Computed properties of Mg2Sb2O5 (P-3m1)

This crystal was modelled from Cd2Sb2O5 (P-3m1; itself made from Ge2Sb2Te5 by substitution) by replacing Cd by Mn, then replacing Mn by Mg.

VASP relaxed the cell in rev-vdW-DF2, with PBE PAW potentials (O, Mg, Sb), a 520 eV cutoff, Gaussian smearing of 0.1 eV.

Computing times, on virtual CPUs of a shared server
Method | k-points | One run
rev-vdW-DF2 (VASP) | 11×11×3 | 82 s on 2 CPUs
One run is the wall time to compute the 9-atom cell from scratch, at fixed geometry with those k-points, plus any analysis of its bands, orbitals and charges, which differs between methods.

A machine-learned potential finds that this structure, once disturbed, distorts and gains at least 269 meV per atom.

The crystal is trigonal (P-3m1). Its primitive cell in POSCAR format:
Mg2Sb2O5
1.0
3.2776 0 0
-1.6388 2.8385 0
0 0 12.7024
O Mg Sb
5 2 2
Direct
0 0 0
0.6667 0.3333 0.8207
0.3333 0.6667 0.1793
0.3333 0.6667 0.5985
0.6667 0.3333 0.4015
0.3333 0.6667 0.9071
0.6667 0.3333 0.0929
0 0 0.6834
0 0 0.3166

Mg has 6 O at 2.19 to 2.23 Å; Sb has 6 O at 2.18 to 2.57 Å.

Property | rev-vdW-DF2
Band gap (eV) | 1.04
Formation energy (eV/atom) | −1.757
Volume per atom (Å³) | 13.13
Harmonic-mean electron mass (m_e) | 0.377
Harmonic-mean hole mass (m_e) | 1.52

In rev-vdW-DF2 the gap is indirect; the valence edge is mainly O p and Sb s; the conduction edge is mainly Sb p and O s.